Relaxed structures: Cd2SnHg3Te6

Hydrostatic pressure was applied to Cd2SnHg3Te6. The atoms and the lattice relaxed at each pressure.

Cd2SnHg3Te6 (Cm), unstable to distortion according to a learned potential, relaxed in PBEsol (VASP):
{"group": "Cm", "cell": {"a": 14.208, "b": 4.268, "c": 12.121, "beta": 115.4}, "sites": [["Cd", "2a", 0.1635, 0.5, 0.8308], ["Cd", "2a", 0.3325, 0, 0.6662], ["Hg", "2a", 0.0011, 0, 0.5014], ["Hg", "2a", 0.1731, 0.5, 0.3377], ["Hg", "2a", 0.4938, 0.5, 0.9961], ["Sn", "2a", 0.3339, 0, 0.1646], ["Te", "2a", 0.0054, 0, 0.2502], ["Te", "2a", 0.1676, 0.5, 0.0783], ["Te", "2a", 0.1689, 0.5, 0.5905], ["Te", "2a", 0.3291, 0, 0.9141], ["Te", "2a", 0.3337, 0, 0.4181], ["Te", "2a", 0.4974, 0.5, 0.752]]}

Cd2SnHg3Te6 (Cm), at 2 GPa, relaxed in r2SCAN (VASP):
{"group": "Cm", "cell": {"a": 14.228, "b": 4.28, "c": 12.144, "beta": 115.48}, "sites": [["Cd", "2a", 0.1676, 0.5, 0.3341], ["Cd", "2a", 0.3366, 0, 0.1696], ["Hg", "2a", 0.0057, 0, 0.0042], ["Hg", "2a", 0.3275, 0, 0.6619], ["Hg", "2a", 0.499, 0.5, 0.4985], ["Sn", "2a", 0.1661, 0.5, 0.8355], ["Te", "2a", 0.0026, 0, 0.2489], ["Te", "2a", 0.1675, 0.5, 0.5834], ["Te", "2a", 0.1703, 0.5, 0.0844], ["Te", "2a", 0.3302, 0, 0.4084], ["Te", "2a", 0.3307, 0, 0.9215], ["Te", "2a", 0.4962, 0.5, 0.7497]]}

Cd2SnHg3Te6 (Cm), at 2 GPa, relaxed in PBEsol (VASP):
{"group": "Cm", "cell": {"a": 14.049, "b": 4.223, "c": 11.984, "beta": 115.37}, "sites": [["Cd", "2a", 0.1634, 0.5, 0.8307], ["Cd", "2a", 0.3328, 0, 0.6664], ["Hg", "2a", 0.0015, 0, 0.5013], ["Hg", "2a", 0.1729, 0.5, 0.3375], ["Hg", "2a", 0.494, 0.5, 0.9965], ["Sn", "2a", 0.3338, 0, 0.1652], ["Te", "2a", 0.0051, 0, 0.2507], ["Te", "2a", 0.1667, 0.5, 0.0786], ["Te", "2a", 0.1691, 0.5, 0.5897], ["Te", "2a", 0.3289, 0, 0.9136], ["Te", "2a", 0.3341, 0, 0.4184], ["Te", "2a", 0.4977, 0.5, 0.7513]]}

Cd2SnHg3Te6 (Cm), at 4 GPa, relaxed in r2SCAN (VASP):
{"group": "Cm", "cell": {"a": 14.081, "b": 4.238, "c": 12.017, "beta": 115.46}, "sites": [["Cd", "2a", 0.1635, 0.5, 0.8304], ["Cd", "2a", 0.3327, 0, 0.6662], ["Hg", "2a", 0.0012, 0, 0.5014], ["Hg", "2a", 0.1722, 0.5, 0.3378], ["Hg", "2a", 0.4946, 0.5, 0.9963], ["Sn", "2a", 0.3338, 0, 0.1651], ["Te", "2a", 0.0036, 0, 0.2505], ["Te", "2a", 0.1684, 0.5, 0.0789], ["Te", "2a", 0.1697, 0.5, 0.5906], ["Te", "2a", 0.3295, 0, 0.9151], ["Te", "2a", 0.333, 0, 0.4169], ["Te", "2a", 0.4977, 0.5, 0.7508]]}

Cd2SnHg3Te6 (Cm), at 4 GPa, relaxed in PBEsol (VASP):
{"group": "Cm", "cell": {"a": 13.916, "b": 4.183, "c": 11.868, "beta": 115.35}, "sites": [["Cd", "2a", 0.1633, 0.5, 0.8307], ["Cd", "2a", 0.333, 0, 0.6665], ["Hg", "2a", 0.0018, 0, 0.5013], ["Hg", "2a", 0.1728, 0.5, 0.3373], ["Hg", "2a", 0.4941, 0.5, 0.9966], ["Sn", "2a", 0.3338, 0, 0.1656], ["Te", "2a", 0.005, 0, 0.2509], ["Te", "2a", 0.1661, 0.5, 0.0788], ["Te", "2a", 0.1691, 0.5, 0.589], ["Te", "2a", 0.3286, 0, 0.9133], ["Te", "2a", 0.3346, 0, 0.4188], ["Te", "2a", 0.4978, 0.5, 0.7511]]}

Cd2SnHg3Te6 (Cm), at 6 GPa, relaxed in r2SCAN (VASP):
{"group": "Cm", "cell": {"a": 13.955, "b": 4.202, "c": 11.908, "beta": 115.44}, "sites": [["Cd", "2a", 0.1634, 0.5, 0.8304], ["Cd", "2a", 0.333, 0, 0.6664], ["Hg", "2a", 0.0015, 0, 0.5014], ["Hg", "2a", 0.1721, 0.5, 0.3375], ["Hg", "2a", 0.4948, 0.5, 0.9966], ["Sn", "2a", 0.3337, 0, 0.1655], ["Te", "2a", 0.0034, 0, 0.2506], ["Te", "2a", 0.1678, 0.5, 0.0791], ["Te", "2a", 0.1697, 0.5, 0.5898], ["Te", "2a", 0.3293, 0, 0.9147], ["Te", "2a", 0.3334, 0, 0.4173], ["Te", "2a", 0.498, 0.5, 0.7507]]}

Cd2SnHg3Te6 (Cm), at 6 GPa, relaxed in PBEsol (VASP):
{"group": "Cm", "cell": {"a": 13.8, "b": 4.149, "c": 11.768, "beta": 115.33}, "sites": [["Cd", "2a", 0.1631, 0.5, 0.8307], ["Cd", "2a", 0.3332, 0, 0.6666], ["Hg", "2a", 0.002, 0, 0.5014], ["Hg", "2a", 0.1727, 0.5, 0.337], ["Hg", "2a", 0.4941, 0.5, 0.9968], ["Sn", "2a", 0.3337, 0, 0.1658], ["Te", "2a", 0.005, 0, 0.2511], ["Te", "2a", 0.1656, 0.5, 0.0788], ["Te", "2a", 0.1692, 0.5, 0.5887], ["Te", "2a", 0.3284, 0, 0.913], ["Te", "2a", 0.3349, 0, 0.4191], ["Te", "2a", 0.4979, 0.5, 0.7509]]}
